Tetragonal CaMgAg5 from first principles

The starting structure is a calculated one, made by putting other elements into a structure from the Materials Project or the Crystallography Open Database and relaxing it with the learned potential PET-OMat.

How was it computed?
Structure relaxed by r2SCAN in our DFT code. Relaxed separately: the hybrid HSE06 (our DFT code), PBEsol (our DFT code) and the machine-learned potential PET-OMAD-S.

Computing times, on virtual CPUs of a shared AMD EPYC server
Method | k-points | One run
r2SCAN (our DFT code) | 8×8×8 | 78 s on 1 CPU
r2SCAN (VASP) | 8×8×8 | not given
PBEsol (our DFT code) | 8×8×8 | 44 s on 1 CPU
r2SCAN+D3(BJ)-ATM+SOC (our DFT code) | 8×8×8 | 91 s on 2 CPUs
HSE06 (our DFT code) | 7×7×7 | 58 s on 8 CPUs
HSE12s (our DFT code) | 7×7×7 | 62 s on 8 CPUs
PET-OMAD-S | n/a | under 1 s on 1 CPU
One run is the wall time to compute the 7-atom cell from scratch, at fixed geometry with those k-points, plus any analysis of its bands, orbitals and charges, which differs between methods.

HSE06 tends to make a metal's bands too wide and its moments too large, so a GGA is often nearer to measurement. The density of states is a broadened average over interpolated bands, and can be 20% or more from the value at the Fermi level itself.

What does the calculation predict?
Formation energy (eV/atom): r2SCAN gives −0.201, HSE06 gives −0.203, PBEsol gives −0.222, PET-OMAD-S gives −0.217
Volume per atom (Å³): r2SCAN gives 19.77, HSE06 gives 20.38, PBEsol gives 19.18, PET-OMAD-S gives 19.11
Bulk modulus (GPa): PET-OMAD-S gives 73
Density of states within 0.4 eV of E_F (states/eV per atom): r2SCAN gives 0.35, HSE06 gives 0.32, PBEsol gives 0.37

It has no band gap in r2SCAN. It has none in HSE06 or HSE12s either.

What is known of its stability?
At 0 K, PET-OMAD-S finds no imaginary vibration in a supercell of 56 atoms.

Where are the atoms?
The crystal is tetragonal (I-4m2). Its primitive cell in extended XYZ format, in Å:
7
Lattice="-3.5803 3.5803 2.6994 3.5803 -3.5803 2.6994 3.5803 3.5803 -2.6994" pbc="T T T"
Mg 0 3.58 1.35
Ca 0 0 0
Ag 3.58 0 1.35
Ag 2.183 2.183 0
Ag -1.397 1.397 2.699
Ag 1.397 1.397 2.699
Ag 1.397 -1.397 2.699